Relaxed structures: TiNbO4

Shear strain was applied to TiNbO4 between [100] and [001]. The strain is the decrease of the right angle between them, in hundredths of a radian. Only the atoms relaxed in the strained cells.

TiNbO4 (I-4m2), +2.25% shear strain between [100] and [001], spin-polarized, relaxed in r2SCAN (VASP):
{"group": "Cm", "cell": {"a": 10.429, "b": 3.906, "c": 3.906, "beta": 110.7}, "sites": [["Nb", "2a", 0.0004, 0, 0.9877], ["O", "2a", 0.0417, 0.5, 0.0355], ["O", "2a", 0.2059, 0, 0.2101], ["O", "2a", 0.2943, 0.5, 0.7977], ["O", "2a", 0.4581, 0.5, 0.453], ["Ti", "2a", 0.2495, 0.5, 0.2659]]}

TiNbO4 (I-4m2), +2.25% shear strain between [100] and [001], spin-polarized, relaxed in LDA (SIESTA) (doubtful):
{"group": "Cm", "cell": {"a": 9.998, "b": 3.898, "c": 3.898, "beta": 111.65}, "sites": [["Nb", "2a", 0.0002, 0, 0.9924], ["O", "2a", 0.0364, 0.5, 0.0313], ["O", "2a", 0.2163, 0, 0.2211], ["O", "2a", 0.2838, 0.5, 0.7872], ["O", "2a", 0.4635, 0.5, 0.4596], ["Ti", "2a", 0.2498, 0.5, 0.2585]]}

TiNbO4 (I-4m2), +4.5% shear strain between [100] and [001], spin-polarized, relaxed in r2SCAN (VASP):
{"group": "Cm", "cell": {"a": 10.348, "b": 3.906, "c": 3.907, "beta": 109.58}, "sites": [["Nb", "2a", 0.0009, 0, 0.9798], ["O", "2a", 0.0419, 0.5, 0.0299], ["O", "2a", 0.2056, 0, 0.2145], ["O", "2a", 0.2945, 0.5, 0.8015], ["O", "2a", 0.458, 0.5, 0.4496], ["Ti", "2a", 0.2491, 0.5, 0.2747]]}

TiNbO4 (I-4m2), +4.5% shear strain between [100] and [001], spin-polarized, relaxed in PBEsol (VASP):
{"group": "Cm", "cell": {"a": 10.168, "b": 3.902, "c": 3.903, "beta": 109.97}, "sites": [["Nb", "2a", 0.0006, 0, 0.9822], ["O", "2a", 0.04, 0.5, 0.0269], ["O", "2a", 0.21, 0, 0.2222], ["O", "2a", 0.2902, 0.5, 0.7981], ["O", "2a", 0.4597, 0.5, 0.451], ["Ti", "2a", 0.2494, 0.5, 0.2696]]}

TiNbO4 (I-4m2), +4.5% shear strain between [100] and [001], spin-polarized, relaxed in LDA (SIESTA) (doubtful):
{"group": "Cm", "cell": {"a": 9.918, "b": 3.898, "c": 3.899, "beta": 110.54}, "sites": [["Nb", "2a", 0.0011, 0, 0.9846], ["O", "2a", 0.0365, 0.5, 0.026], ["O", "2a", 0.2163, 0, 0.2263], ["O", "2a", 0.2844, 0.5, 0.7914], ["O", "2a", 0.4626, 0.5, 0.4545], ["Ti", "2a", 0.2492, 0.5, 0.2672]]}

TiNbO4 (I-4m2), +6.75% shear strain between [100] and [001], spin-polarized, relaxed in r2SCAN (VASP):
{"group": "Cm", "cell": {"a": 10.268, "b": 3.906, "c": 3.908, "beta": 108.45}, "sites": [["Nb", "2a", 0.0014, 0, 0.9726], ["O", "2a", 0.0421, 0.5, 0.0245], ["O", "2a", 0.2052, 0, 0.2194], ["O", "2a", 0.2948, 0.5, 0.8057], ["O", "2a", 0.4577, 0.5, 0.4457], ["Ti", "2a", 0.2487, 0.5, 0.2821]]}

TiNbO4 (I-4m2), +6.75% shear strain between [100] and [001], spin-polarized, relaxed in PBEsol (VASP):
{"group": "Cm", "cell": {"a": 10.089, "b": 3.902, "c": 3.904, "beta": 108.85}, "sites": [["Nb", "2a", 0.0013, 0, 0.9738], ["O", "2a", 0.0405, 0.5, 0.0213], ["O", "2a", 0.2095, 0, 0.2276], ["O", "2a", 0.2908, 0.5, 0.8025], ["O", "2a", 0.459, 0.5, 0.4462], ["Ti", "2a", 0.2489, 0.5, 0.2787]]}

TiNbO4 (I-4m2), +6.75% shear strain between [100] and [001], spin-polarized, relaxed in LDA (SIESTA) (doubtful):
{"group": "Cm", "cell": {"a": 9.839, "b": 3.898, "c": 3.9, "beta": 109.43}, "sites": [["Nb", "2a", 0.002, 0, 0.9768], ["O", "2a", 0.0368, 0.5, 0.0208], ["O", "2a", 0.2159, 0, 0.231], ["O", "2a", 0.2851, 0.5, 0.7954], ["O", "2a", 0.4617, 0.5, 0.4495], ["Ti", "2a", 0.2485, 0.5, 0.2766]]}
